Relaxed structures: IrWO5

Films of IrWO5 with (010) faces were cut to different thicknesses. Each has the bulk's composition, and bare surfaces. Indices refer to the conventional cell of the ordered crystal (Amm2). The in-plane lattice was held at the bulk's, and all atoms relaxed.

The (010) surface of IrWO5 (Amm2), 3.9 Å film, relaxed in PBEsol (VASP):
14
Lattice="12.3533 0 0 0 3.7696 0 0 0 14.9622" pbc="T T F"
O 0.546 0 5.817
O 5.813 0 6.478
O 10.927 1.885 6.465
Ir 11.018 0 6.715
O 7.509 1.885 7.177
W 1.25 0 7.483
O 3.086 0 7.465
W 7.426 0 7.479
O 9.262 0 7.497
O 1.333 1.885 7.785
Ir 4.841 0 8.247
O 11.99 0 8.485
O 4.75 1.885 8.497
O 6.722 0 9.145

The (010) surface of IrWO5 (Amm2), 5.9 Å film, relaxed in PBEsol (VASP):
21
Lattice="12.3533 0 0 0 3.7696 0 0 0 16.9245" pbc="T T F"
O 7.348 1.885 6.089
O 11.107 1.885 6.264
O 9.186 0 6.44
O 5.484 0 6.527
W 7.365 0 6.525
Ir 11.136 0 6.48
O 0.721 0 6.643
W 1.258 0 8.462
O 3.081 0 8.462
Ir 4.981 0 8.462
O 7.148 0 8.462
O 11.499 0 8.462
O 1.202 1.885 8.462
O 5.111 1.885 8.462
O 0.721 0 10.282
O 5.484 0 10.397
W 7.365 0 10.399
Ir 11.136 0 10.444
O 9.186 0 10.485
O 11.107 1.885 10.66
O 7.348 1.885 10.835

The (010) surface of IrWO5 (Amm2), 7.8 Å film, relaxed in PBEsol (VASP):
28
Lattice="12.3533 0 0 0 3.7696 0 0 0 18.8867" pbc="T T F"
O 7.191 1.885 5.242
W 7.221 0 5.755
O 9.071 0 5.777
O 5.33 0 5.959
Ir 10.957 0 6.114
O 10.989 1.885 6.107
O 0.602 0 6.459
O 7.136 0 7.58
O 3.122 0 8.014
Ir 5.139 0 7.957
O 5.149 1.885 7.96
W 1.255 0 8.138
O 1.335 1.885 8.434
O 11.977 0 9.075
O 5.8 0 9.812
O 7.512 1.885 10.452
W 7.431 0 10.748
O 9.299 0 10.872
Ir 11.315 0 10.93
O 11.326 1.885 10.927
O 0.959 0 11.307
O 6.778 0 12.428
Ir 4.78 0 12.773
O 4.812 1.885 12.78
O 11.507 0 12.928
W 1.044 0 13.132
O 2.895 0 13.109
O 1.014 1.885 13.645

The (010) surface of IrWO5 (Amm2), 9.8 Å film, relaxed in PBEsol (VASP):
35
Lattice="12.3533 0 0 0 3.7696 0 0 0 20.8489" pbc="T T F"
O 7.321 1.885 6.203
O 11.095 1.885 6.272
O 5.43 0 6.401
O 9.147 0 6.437
Ir 11.096 0 6.452
O 0.743 0 6.645
W 7.313 0 6.563
O 3.089 0 8.344
W 1.27 0 8.404
Ir 5.012 0 8.407
O 7.146 0 8.417
O 5.142 1.885 8.415
O 11.56 0 8.49
O 1.232 1.885 8.573
O 0.787 0 10.424
O 5.349 0 10.424
W 7.397 0 10.424
O 9.185 0 10.424
Ir 11.142 0 10.424
O 7.307 1.885 10.424
O 11.085 1.885 10.424
O 1.232 1.885 12.276
W 1.27 0 12.445
Ir 5.012 0 12.442
O 7.146 0 12.432
O 11.56 0 12.359
O 5.142 1.885 12.434
O 3.089 0 12.505
O 0.743 0 14.204
W 7.313 0 14.286
O 5.43 0 14.448
O 9.147 0 14.412
Ir 11.096 0 14.397
O 7.321 1.885 14.646
O 11.095 1.885 14.577
